Computed properties of AgAsS2 (I-42d)

AgAsS2 was derived from CuAsS2 (I-42d; itself made from CuAsSe2 by substitution) by replacing Cu by Ag.

VASP relaxed the cell in PBEsol, with PBE PAW potentials (S, As, Ag), a 520 eV cutoff, Gaussian smearing of 0.02 eV. A copy was also relaxed with the machine-learned potential PET-MAD-S 1.6.

Computing times, on virtual CPUs of a shared server
Method | k-points | One run
PBEsol (VASP) | 7×7×7 | 3.4 min on 2 CPUs
PET-MAD-S 1.6 | n/a | 1.1 s on 1 CPU
One run is the wall time to compute the 8-atom cell from scratch, at fixed geometry with those k-points, plus any analysis of its bands, orbitals and charges, which differs between methods.

A machine-learned potential finds that this structure, once disturbed, distorts and gains at least 130 meV per atom. The formation energy's elemental references include the S8 molecule.

data_AgAsS2
_symmetry_space_group_name_H-M 'I-42d'
_symmetry_Int_Tables_number 122
_cell_length_a 5.473
_cell_length_b 5.473
_cell_length_c 12.399
_cell_angle_alpha 90
_cell_angle_beta 90
_cell_angle_gamma 90
loop_
_atom_site_label
_atom_site_fract_x
_atom_site_fract_y
_atom_site_fract_z
S1 0.25 0.261 0.375
Ag1 0 0 0.5
As1 0 0 0

Ag has 4 S at 2.51 Å; As has 4 S at 2.45 Å.

At 0 K, PET-MAD-S 1.6 finds it unstable, with imaginary vibration at the zone centre (down to 204i cm⁻¹). In PBEsol it is unstable against its elements.

Property | Method and value
Formation energy (eV/atom) | PBEsol gives 0.060, PET-MAD-S 1.6 gives −0.001
Volume per atom (Å³) | PBEsol gives 23.21, PET-MAD-S 1.6 gives 24.23

It has no band gap in PBEsol.